Relaxed structures: Ca2MgPt4Ge3

Biaxial strain was applied to Ca2MgPt4Ge3 in the (110) plane. Positive strain is tensile. Indices refer to the conventional cell of the ordered crystal (P-4m2). The atoms and the rest of the lattice relaxed, so that the only stress is the imposed one.

Ca2MgPt4Ge3 (P-4m2), relaxed in PBEsol:
{"group": "P-4m2", "cell": {"a": 4.147, "c": 10.805}, "sites": [["Ca", "2g", 0, 0.5, 0.2552], ["Ge", "1b", 0.5, 0.5, 0], ["Ge", "2g", 0, 0.5, 0.6324], ["Mg", "1a", 0, 0, 0], ["Pt", "1c", 0.5, 0.5, 0.5], ["Pt", "1d", 0, 0, 0.5], ["Pt", "2g", 0, 0.5, 0.8563]]}

Ca2MgPt4Ge3 (P-4m2), -1% biaxial strain in the (110) plane, relaxed in r2SCAN:
{"group": "C222", "cell": {"a": 5.893, "b": 6.089, "c": 10.57}, "sites": [["Ca", "4k", 0.25, 0.25, 0.7442], ["Ge", "2b", 0, 0.5, 0], ["Ge", "4k", 0.25, 0.25, 0.3705], ["Mg", "2a", 0, 0, 0], ["Pt", "2c", 0, 0.5, 0.5], ["Pt", "2d", 0, 0, 0.5], ["Pt", "4k", 0.25, 0.25, 0.1411]]}

Ca2MgPt4Ge3 (P-4m2), -1% biaxial strain in the (110) plane, relaxed in PBEsol:
{"group": "C222", "cell": {"a": 5.807, "b": 6.008, "c": 10.697}, "sites": [["Ca", "4k", 0.25, 0.25, 0.7445], ["Ge", "2b", 0, 0.5, 0], ["Ge", "4k", 0.25, 0.25, 0.3687], ["Mg", "2a", 0, 0, 0], ["Pt", "2c", 0, 0.5, 0.5], ["Pt", "2d", 0, 0, 0.5], ["Pt", "4k", 0.25, 0.25, 0.1426]]}

Ca2MgPt4Ge3 (P-4m2), -2% biaxial strain in the (110) plane, relaxed in r2SCAN:
{"group": "C222", "cell": {"a": 5.833, "b": 6.204, "c": 10.463}, "sites": [["Ca", "4k", 0.25, 0.25, 0.7444], ["Ge", "2b", 0, 0.5, 0], ["Ge", "4k", 0.25, 0.25, 0.3706], ["Mg", "2a", 0, 0, 0], ["Pt", "2c", 0, 0.5, 0.5], ["Pt", "2d", 0, 0, 0.5], ["Pt", "4k", 0.25, 0.25, 0.1396]]}

Ca2MgPt4Ge3 (P-4m2), -2% biaxial strain in the (110) plane, relaxed in PBEsol:
{"group": "C222", "cell": {"a": 5.748, "b": 6.121, "c": 10.589}, "sites": [["Ca", "4k", 0.25, 0.25, 0.7445], ["Ge", "2b", 0, 0.5, 0], ["Ge", "4k", 0.25, 0.25, 0.3694], ["Mg", "2a", 0, 0, 0], ["Pt", "2c", 0, 0.5, 0.5], ["Pt", "2d", 0, 0, 0.5], ["Pt", "4k", 0.25, 0.25, 0.1414]]}

Ca2MgPt4Ge3 (P-4m2), -3% biaxial strain in the (110) plane, relaxed in r2SCAN:
{"group": "C222", "cell": {"a": 5.774, "b": 6.336, "c": 10.357}, "sites": [["Ca", "4k", 0.25, 0.25, 0.7445], ["Ge", "2b", 0, 0.5, 0], ["Ge", "4k", 0.25, 0.25, 0.3716], ["Mg", "2a", 0, 0, 0], ["Pt", "2c", 0, 0.5, 0.5], ["Pt", "2d", 0, 0, 0.5], ["Pt", "4k", 0.25, 0.25, 0.1382]]}

Ca2MgPt4Ge3 (P-4m2), -3% biaxial strain in the (110) plane, relaxed in PBEsol:
{"group": "C222", "cell": {"a": 5.689, "b": 6.236, "c": 10.481}, "sites": [["Ca", "4k", 0.25, 0.25, 0.7445], ["Ge", "2b", 0, 0.5, 0], ["Ge", "4k", 0.25, 0.25, 0.3702], ["Mg", "2a", 0, 0, 0], ["Pt", "2c", 0, 0.5, 0.5], ["Pt", "2d", 0, 0, 0.5], ["Pt", "4k", 0.25, 0.25, 0.1401]]}

Ca2MgPt4Ge3 (P-4m2), -3% biaxial strain in the (110) plane, other dimensions held, relaxed in r2SCAN:
{"group": "C222", "cell": {"a": 5.774, "b": 5.952, "c": 10.357}, "sites": [["Ca", "4k", 0.25, 0.25, 0.7465], ["Ge", "2b", 0, 0.5, 0], ["Ge", "4k", 0.25, 0.25, 0.3676], ["Mg", "2a", 0, 0, 0], ["Pt", "2c", 0, 0.5, 0.5], ["Pt", "2d", 0, 0, 0.5], ["Pt", "4k", 0.25, 0.25, 0.1395]]}

Ca2MgPt4Ge3 (P-4m2), -3% biaxial strain in the (110) plane, other dimensions held, relaxed in PBEsol:
{"group": "C222", "cell": {"a": 5.689, "b": 5.865, "c": 10.481}, "sites": [["Ca", "4k", 0.25, 0.25, 0.7465], ["Ge", "2b", 0, 0.5, 0], ["Ge", "4k", 0.25, 0.25, 0.3659], ["Mg", "2a", 0, 0, 0], ["Pt", "2c", 0, 0.5, 0.5], ["Pt", "2d", 0, 0, 0.5], ["Pt", "4k", 0.25, 0.25, 0.1412]]}
